Crystal record: LuInN2 (P4/mmm)

LuInN2 was derived from YScN2 (P4/mmm; itself made from ScN by substitution) by replacing Sc by In, then replacing Y by Lu.

Method
VASP relaxed the cell in PBE, with PBE PAW potentials (N, In_d, Lu_3), a 520 eV cutoff, Gaussian smearing of 0.1 eV. A copy was also relaxed with the machine-learned potential PET-OMAD-S and WC (Quantum ESPRESSO).

Computing times, on virtual CPUs of a shared server
Method | k-points | One run
PBE (VASP) | 12×12×8 | not given
WC (Quantum ESPRESSO) | 12×12×8 | 2.3 min on 2 CPUs
r2SCAN (GPAW) | 12×12×8 | not given
PET-OMAD-S | n/a | under 1 s on 1 CPU
One run is the wall time to compute the 4-atom cell from scratch, at fixed geometry with those k-points, plus any analysis of its bands, orbitals and charges, which differs between methods.

The density of states is a broadened average over interpolated bands, and can be 20% or more from the value at the Fermi level itself. The orbitals' densities at the program's own Fermi level add up to more than the PBE density of states. Two such values in three are over 10% too low, and some by half.

Structure
The crystal is tetragonal (P4/mmm). Its primitive cell in JSON:
{"lattice_angstrom": [[2.3676, 0.0, 2.3676], [2.3676, 0.0, -2.3676], [0.0, 4.7443, 0.0]], "species": ["N", "N", "In", "Lu"], "fractional": [[0.0, 0.0, 0.5], [0.5, 0.5, 0.0], [0.0, 0.0, 0.0], [0.5, 0.5, 0.5]]}

Properties
Property | PBE | PET-OMAD-S | WC
Formation energy (eV/atom) | −0.771 | −0.710 | n/a
Volume per atom (Å³) | 13.30 | 12.71 | 12.83
Bulk modulus (GPa) | 166 | 133 | n/a
Density of states at E_F (states/eV per atom) | 0.01 | n/a | 0.01
Shear modulus (GPa) | 113 | 120 | n/a
Highest phonon at Γ (cm⁻¹) | 463 | 493 | n/a

It has no band gap in PBE.

Stability
At 0 K, PBE finds no imaginary vibration at the zone centre.